SrGa2Si2 (P-3m1)

This crystal was derived from LaGa2Si2 (P-3m1) by replacing La by Sr.

We optimised the atoms and lattice with plane-wave r2SCAN in our DFT code, keeping the symmetry. For comparison we relaxed it with the hybrid HSE06 (our DFT code).

Computing times, on virtual CPUs of a shared AMD EPYC server
Method | k-points | One run
r2SCAN (our DFT code) | 10×10×6 | 43 s on 1 CPU
r2SCAN+rVV10 (our DFT code) | 10×10×6 | 31 s on 1 CPU
MS-B86bl (VASP) | 10×10×6 | not given
HSE06 (our DFT code) | 8×8×5 | 58 s on 4 CPUs
HSEsol+SOC (our DFT code) | 8×8×5 | 1.9 min on 8 CPUs
One run is the wall time to compute the 5-atom cell from scratch, at fixed geometry with those k-points, plus any analysis of its bands, orbitals and charges, which differs between methods.

The plasma energy is the unscreened one, from the bands' slopes on the Fermi surface, which was sampled on a fine grid of its own, and not on the k-mesh. It is not the plasmon's energy, which is shifted by transitions between bands. Among metals that have been measured, Drude fits to optical data mostly come within 10% of such values for simple and noble metals. They are up to about 40% lower for transition metals and their compounds, and lower still for strongly correlated ones. The mean over directions is a root mean square. The product ρλ of resistivity and mean free path follows from the Fermi surface alone, which was sampled on a fine grid of its own, and not on the k-mesh. It assumes one mean free path λ for all electrons, and gives neither ρ nor λ by itself. The smaller it is, the less resistivity a thin film's or wire's surfaces add. As a guide to real films it is rough: among metals that have been measured, fits to resistivity against thickness match it for some, and are larger for most, at times tenfold. The mean over directions is a harmonic one, and can be far from the value in any one direction: here the values in the basal plane and along c differ by a factor of up to 1.6. HSE06 tends to make a metal's bands too wide and its moments too large, so a GGA is often nearer to measurement.

Method | Formation energy (eV/atom) | Volume per atom (Å³) | Drude plasma energy (mean over directions), in eV | Resistivity times mean free path, ρλ (mean over directions), in 10⁻¹⁶ Ω m²
r2SCAN | −0.277 | 22.41 | 2.62 | 47.2
HSE06 | −0.242 | 22.53 | n/a | n/a

It has no band gap in r2SCAN. It has none in HSE06 or HSEsol+SOC either. With a finer grid through the Fermi surface, r2SCAN gives a Drude plasma energy (mean over directions) of 2.56 eV. PBEsol in our DFT code disagrees on the resistivity times mean free path, ρλ (mean over directions), giving 34.5 × 10⁻¹⁶ Ω m².

At 0 K, PBEsol in our DFT code finds it unstable against strain, though HSE06 finds no imaginary vibration at the zone centre.

data_SrGa2Si2
_symmetry_space_group_name_H-M 'P-3m1'
_symmetry_Int_Tables_number 164
_cell_length_a 4.173
_cell_length_b 4.173
_cell_length_c 7.429
_cell_angle_alpha 90
_cell_angle_beta 90
_cell_angle_gamma 120
loop_
_atom_site_label
_atom_site_fract_x
_atom_site_fract_y
_atom_site_fract_z
Si1 0.6667 0.3333 0.2808
Ga1 0.3333 0.6667 0.3618
Sr1 0 0 0